Crystal record: In2Ga3AlP6 (C2)

This crystal was derived from In2Ga3AlAs6 (C2; itself made from InAs by substitution) by replacing As by P.

VASP relaxed the cell in PBE, with PBE PAW potentials (Al, P, Ga_d, In_d), a 450 eV cutoff, Gaussian smearing of 0.02 eV. That geometry also served for the hybrid HSE06@PBE (GPAW). A copy was also relaxed with the machine-learned potential PET-MAD-S 1.6+D3(BJ).

Computing times, on virtual CPUs of a shared server
Method | k-points | One run
PBE (VASP) | 4×4×4 | not given
rSCAN (GPAW) | 4×4×4 | 10 min on 4 CPUs
HSE06@PBE (GPAW) | 2×2×2 | 1.7 min on 2 CPUs
PET-MAD-S 1.6+D3(BJ) | n/a | under 1 s on 1 CPU
One run is the wall time to compute the 12-atom cell from scratch, at fixed geometry with those k-points, plus any analysis of its bands, orbitals and charges, which differs between methods.

The formation energy's elemental references include orthorhombic P.

Band gap (eV): PBE gives 1.33, HSE06@PBE gives 2.12
Formation energy (eV/atom): PBE gives −0.380, PET-MAD-S 1.6+D3(BJ) gives −0.485
Volume per atom (Å³): PBE gives 22.56, PET-MAD-S 1.6+D3(BJ) gives 21.66
Bulk modulus (GPa): PET-MAD-S 1.6+D3(BJ) gives 76
Harmonic-mean electron mass (m_e): PBE gives 0.103
Harmonic-mean hole mass (m_e): PBE gives 0.20

In PBE the gap is direct; the valence edge is mainly P p; the conduction edge is mainly P s and Ga s.

At 0 K, PET-MAD-S 1.6+D3(BJ) finds no imaginary vibration in a supercell of 24 atoms.

The crystal is monoclinic (C2). Its primitive cell in POSCAR format:
In2Ga3AlP6
1.0
2.834 -8.4502 -0.0002
2.834 8.4502 -0.0002
-0.0003 0 5.652
Al Ga P In
1 3 6 2
Direct
0.3319 0.6681 0.5
0.8348 0.1652 0
0.9989 0.0011 0.5
0.1678 0.8322 0
0.4924 0.9829 0.766
0.0171 0.5076 0.234
0.1508 0.327 0.7326
0.311 0.1443 0.25
0.673 0.8492 0.2674
0.8557 0.689 0.75
0.4969 0.5031 0
0.6697 0.3303 0.5